Relaxed structures: Ni3Sn

In Ni3Sn, one Sn atom in 6 was replaced by Ga or Sb. All runs used one cell of 24 atoms, in which the atoms and the lattice relaxed.

Ga substituting for Sn in Ni3Sn (P63/mmc), 1 in 6, relaxed in r2SCAN:
{"group": "R32", "cell": {"a": 9.027, "c": 12.544}, "sites": [["Ga", "3a", 0, 0, 0], ["Ni", "9d", 0, 0.5099, 0], ["Ni", "9e", 0, 0.8245, 0.5], ["Ni", "18f", 0.0009, 0.8301, 0.8358], ["Ni", "18f", 0.0062, 0.5094, 0.6664], ["Sn", "6c", 0, 0, 0.3333], ["Sn", "9e", 0, 0.333, 0.5]]}

Ga substituting for Sn in Ni3Sn (P63/mmc), 1 in 6, relaxed in PBEsol:
{"group": "R32", "cell": {"a": 9.004, "c": 12.504}, "sites": [["Ga", "3a", 0, 0, 0], ["Ni", "9d", 0, 0.5098, 0], ["Ni", "9e", 0, 0.8246, 0.5], ["Ni", "18f", 0.0009, 0.8301, 0.8358], ["Ni", "18f", 0.006, 0.5092, 0.6664], ["Sn", "6c", 0, 0, 0.3333], ["Sn", "9e", 0, 0.3331, 0.5]]}

Sb substituting for Sn in Ni3Sn (P63/mmc), 1 in 6, relaxed in r2SCAN:
{"group": "R32", "cell": {"a": 9.077, "c": 12.643}, "sites": [["Ni", "9d", 0, 0.5073, 0], ["Ni", "9e", 0, 0.8253, 0.5], ["Ni", "18f", 0.0006, 0.8279, 0.8337], ["Ni", "18f", 0.0007, 0.507, 0.6664], ["Sb", "3a", 0, 0, 0], ["Sn", "6c", 0, 0, 0.3339], ["Sn", "9e", 0, 0.3323, 0.5]]}

Sb substituting for Sn in Ni3Sn (P63/mmc), 1 in 6, relaxed in PBEsol:
{"group": "R32", "cell": {"a": 9.052, "c": 12.597}, "sites": [["Ni", "9d", 0, 0.5073, 0], ["Ni", "9e", 0, 0.8254, 0.5], ["Ni", "18f", 0.0006, 0.8279, 0.8337], ["Ni", "18f", 0.0007, 0.507, 0.6664], ["Sb", "3a", 0, 0, 0], ["Sn", "6c", 0, 0, 0.3339], ["Sn", "9e", 0, 0.3324, 0.5]]}
